Relaxed structures: Hg3Zn3STe5

In Hg3Zn3STe5, every S atom was replaced by O or Se. Each began in the structure of Hg3Zn3STe5, and the atoms and the lattice relaxed within its symmetry.

Hg3Zn3STe5 (P3m1), unstable to distortion according to a learned potential, relaxed in PBEsol (VASP):
{"group": "P3m1", "cell": {"a": 4.357, "c": 21.672}, "sites": [["Hg", "1a", 0, 0, 0.1809], ["Hg", "1a", 0, 0, 0.4963], ["Hg", "1a", 0, 0, 0.8387], ["S", "1a", 0, 0, 0.2977], ["Te", "1a", 0, 0, 0.6248], ["Te", "1a", 0, 0, 0.9671], ["Te", "1c", "2/3", "1/3", 0.1268], ["Te", "1c", "2/3", "1/3", 0.4428], ["Te", "1c", "2/3", "1/3", 0.7847], ["Zn", "1c", "2/3", "1/3", 0.0056], ["Zn", "1c", "2/3", "1/3", 0.3213], ["Zn", "1c", "2/3", "1/3", 0.6633]]}

Hg3Zn3STe5 (P3m1), unstable to distortion according to a learned potential, relaxed in revPBE (SIESTA):
{"group": "P3m1", "cell": {"a": 4.53, "c": 22.321}, "sites": [["Hg", "1a", 0, 0, 0.1803], ["Hg", "1a", 0, 0, 0.4947], ["Hg", "1a", 0, 0, 0.8374], ["S", "1a", 0, 0, 0.297], ["Te", "1a", 0, 0, 0.6241], ["Te", "1a", 0, 0, 0.9666], ["Te", "1c", "2/3", "1/3", 0.1285], ["Te", "1c", "2/3", "1/3", 0.4441], ["Te", "1c", "2/3", "1/3", 0.786], ["Zn", "1c", "2/3", "1/3", 0.0061], ["Zn", "1c", "2/3", "1/3", 0.3216], ["Zn", "1c", "2/3", "1/3", 0.6636]]}

Hg3Zn3OTe5 (P3m1), unstable to distortion according to a learned potential, relaxed in PBEsol (VASP):
{"group": "P3m1", "cell": {"a": 4.319, "c": 21.119}, "sites": [["Hg", "1a", 0, 0, 0.1947], ["Hg", "1a", 0, 0, 0.4879], ["Hg", "1a", 0, 0, 0.8414], ["O", "1a", 0, 0, 0.2984], ["Te", "1a", 0, 0, 0.6194], ["Te", "1a", 0, 0, 0.9727], ["Te", "1c", "2/3", "1/3", 0.1373], ["Te", "1c", "2/3", "1/3", 0.4317], ["Te", "1c", "2/3", "1/3", 0.7842], ["Zn", "1c", "2/3", "1/3", 0.013], ["Zn", "1c", "2/3", "1/3", 0.3092], ["Zn", "1c", "2/3", "1/3", 0.6601]]}

Hg3Zn3SeTe5 (P3m1), relaxed in revPBE (SIESTA):
{"group": "P3m1", "cell": {"a": 4.56, "c": 22.468}, "sites": [["Hg", "1a", 0, 0, 0.1752], ["Hg", "1a", 0, 0, 0.4974], ["Hg", "1a", 0, 0, 0.8364], ["Se", "1a", 0, 0, 0.2968], ["Te", "1a", 0, 0, 0.626], ["Te", "1a", 0, 0, 0.9649], ["Te", "1c", "2/3", "1/3", 0.1252], ["Te", "1c", "2/3", "1/3", 0.4478], ["Te", "1c", "2/3", "1/3", 0.7864], ["Zn", "1c", "2/3", "1/3", 0.0035], ["Zn", "1c", "2/3", "1/3", 0.3259], ["Zn", "1c", "2/3", "1/3", 0.6645]]}
